Relaxed structures: Y2Sc2AlN5

A uniaxial stress strained Y2Sc2AlN5 along [100]. Positive strain is tensile. Indices refer to the conventional cell of the ordered crystal (Cm). The atoms and the rest of the lattice relaxed, so that the only stress is the imposed one.

Y2Sc2AlN5 (Cm), -1.2% uniaxial strain along [100], relaxed in PBEsol (VASP):
{"group": "Cm", "cell": {"a": 10.002, "b": 4.629, "c": 7.135, "beta": 133.27}, "sites": [["Al", "2a", 0.0254, 0, 0.0344], ["N", "2a", 0.0062, 0.5, 0.0175], ["N", "2a", 0.0845, 0, 0.8073], ["N", "2a", 0.186, 0.5, 0.5706], ["N", "2a", 0.2868, 0, 0.3728], ["N", "2a", 0.4049, 0.5, 0.1874], ["Sc", "2a", 0.2945, 0.5, 0.3936], ["Sc", "2a", 0.4061, 0, 0.204], ["Y", "2a", 0.1025, 0.5, 0.8061], ["Y", "2a", 0.2031, 0, 0.6062]]}

Y2Sc2AlN5 (Cm), -2.4% uniaxial strain along [100], relaxed in PBEsol (VASP):
{"group": "Cm", "cell": {"a": 9.88, "b": 4.64, "c": 7.108, "beta": 132.78}, "sites": [["Al", "2a", 0.0262, 0, 0.0362], ["N", "2a", 0.0063, 0.5, 0.0177], ["N", "2a", 0.085, 0, 0.8091], ["N", "2a", 0.185, 0.5, 0.5689], ["N", "2a", 0.2869, 0, 0.3731], ["N", "2a", 0.4047, 0.5, 0.1873], ["Sc", "2a", 0.2941, 0.5, 0.3917], ["Sc", "2a", 0.4055, 0, 0.2036], ["Y", "2a", 0.1031, 0.5, 0.8061], ["Y", "2a", 0.2031, 0, 0.6064]]}

Y2Sc2AlN5 (Cm), -3.6% uniaxial strain along [100], relaxed in PBEsol (VASP):
{"group": "Cm", "cell": {"a": 9.759, "b": 4.651, "c": 7.085, "beta": 132.3}, "sites": [["Al", "2a", 0.0271, 0, 0.038], ["N", "2a", 0.0064, 0.5, 0.0179], ["N", "2a", 0.0854, 0, 0.8108], ["N", "2a", 0.1839, 0.5, 0.5671], ["N", "2a", 0.287, 0, 0.3733], ["N", "2a", 0.4045, 0.5, 0.187], ["Sc", "2a", 0.2938, 0.5, 0.3898], ["Sc", "2a", 0.4049, 0, 0.2032], ["Y", "2a", 0.1038, 0.5, 0.8062], ["Y", "2a", 0.2031, 0, 0.6067]]}

Y2Sc2AlN5 (Cm), -3.6% uniaxial strain along [100], other dimensions held, relaxed in PBEsol (VASP):
{"group": "Cm", "cell": {"a": 9.759, "b": 4.618, "c": 7.044, "beta": 132.7}, "sites": [["Al", "2a", 0.0235, 0, 0.033], ["N", "2a", 0.0062, 0.5, 0.018], ["N", "2a", 0.0852, 0, 0.8097], ["N", "2a", 0.1877, 0.5, 0.5723], ["N", "2a", 0.2868, 0, 0.3727], ["N", "2a", 0.4046, 0.5, 0.1879], ["Sc", "2a", 0.2949, 0.5, 0.391], ["Sc", "2a", 0.4048, 0, 0.2033], ["Y", "2a", 0.1027, 0.5, 0.8051], ["Y", "2a", 0.2036, 0, 0.607]]}
